Computed properties of Re5S2Se4Te4 (P3m1)

This crystal was built from Pt5S2Se4Te4 (P3m1; itself made from PtSe2 by substitution) by replacing Pt by Sn, then replacing Sn by Re.

Method
Structure relaxed by rev-vdW-DF2 in the program VASP. Also run on that structure: the hybrid HSE06 (VASP).

Computing times, on virtual CPUs of a shared AMD EPYC server
Method | k-points | One run
rev-vdW-DF2 (VASP) | 10×10×1 | 2 min on 6 CPUs
r2SCAN+rVV10 (VASP) | 10×10×1 | 3.6 min on 6 CPUs
HSE06 (VASP) | 10×10×1 | 24 min on 16 CPUs
One run is the wall time to compute the 15-atom cell from scratch, at fixed geometry with those k-points, plus any analysis of its bands, orbitals and charges, which differs between methods. HSE06 (VASP) takes its exact exchange from every second k-point along each axis.

The cell's proportions changed by 33% as it relaxed. A machine-learned potential finds that this structure, once disturbed, distorts and gains at least 250 meV per atom. The formation energy's elemental references include the S8 molecule. HSE06 tends to make a metal's bands too wide and its moments too large, so a GGA is often nearer to measurement. The density of states is a broadened average over interpolated bands, and can be 20% or more from the value at the Fermi level itself.

Properties
Formation energy (eV/atom): rev-vdW-DF2 gives 0.064
Volume per atom (Å³): rev-vdW-DF2 gives 21.18
Density of states within 0.4 eV of E_F (states/eV per atom): rev-vdW-DF2 gives 0.72, HSE06 gives 0.53

It has no band gap in rev-vdW-DF2. It has none in HSE06 either.

Stability
In rev-vdW-DF2 it is unstable against its elements.

Structure
data_Re5S2Se4Te4
_symmetry_space_group_name_H-M 'P3m1'
_symmetry_Int_Tables_number 156
_cell_length_a 3.259
_cell_length_b 3.259
_cell_length_c 34.541
_cell_angle_alpha 90
_cell_angle_beta 90
_cell_angle_gamma 120
loop_
_atom_site_label
_atom_site_fract_x
_atom_site_fract_y
_atom_site_fract_z
S1 0 0 0.344
S2 0.6667 0.3333 0.6408
Se1 0 0 0.1569
Se2 0.6667 0.3333 0.0649
Se3 0.6667 0.3333 0.2572
Se4 0 0 0.5457
Te1 0.6667 0.3333 0.4468
Te2 0 0 0.736
Te3 0 0 0.9571
Te4 0.6667 0.3333 0.8503
Re1 0.3333 0.6667 0.017
Re2 0.3333 0.6667 0.2073
Re3 0.3333 0.6667 0.3855
Re4 0.3333 0.6667 0.5976
Re5 0.3333 0.6667 0.793